Trigonal H2TiTeO6 from first principles

This crystal was modelled from H2HfWO6 (R-3; itself made from LiNbO3 by substitution) by replacing W by Te, then replacing Hf by Ti.

Method
We optimised the atoms and lattice with plane-wave r2SCAN in VASP, keeping the symmetry. We then ran mBJ (VASP) on the result. For comparison we relaxed it with PBE (VASP).

Computing times, on virtual CPUs of a shared server
Method | k-points | One run
r2SCAN (VASP) | 7×7×7 | not given
r2SCAN (GPAW) | 7×7×7 | 4.1 min on 8 CPUs
PBE (VASP) | 7×7×7 | not given
mBJ (VASP) | 7×7×7 | not given
One run is the wall time to compute the 10-atom cell from scratch, at fixed geometry with those k-points, plus any analysis of its bands, orbitals and charges, which differs between methods.

A machine-learned potential finds that this structure, once disturbed, distorts and gains at least 195 meV per atom. Spin-orbit coupling is left out of the properties listed below, though the crystal holds Te.

Structure
The crystal is trigonal (R-3). Its primitive cell in POSCAR format:
H2TiTeO6
1.0
2.2856 1.3196 4.6429
-2.2856 1.3196 4.6429
0 -2.6391 4.6429
H O Ti Te
2 6 1 1
Direct
0.2465 0.2465 0.2465
0.7535 0.7535 0.7535
0.7478 0.0686 0.4373
0.4373 0.7478 0.0686
0.2522 0.9314 0.5627
0.9314 0.5627 0.2522
0.5627 0.2522 0.9314
0.0686 0.4373 0.7478
0 0 0
0.5 0.5 0.5

Ti has 6 O at 1.97 Å; Te has 6 O at 1.93 Å; H has 3 O at 1.44 Å.

Properties
Property | r2SCAN | mBJ | PBE
Band gap (eV) | 2.43 | 2.94 | 1.78
Formation energy (eV/atom) | −1.515 | n/a | −1.327
Volume per atom (Å³) | 8.40 | n/a | 8.68
Harmonic-mean electron mass (m_e) | 1.283 | 1.262 | n/a

In r2SCAN the gap is indirect; the valence edge is mainly O p; the conduction edge is mainly Ti d.

Stability
At 0 K, PBE finds a vibration that is very soft or unstable.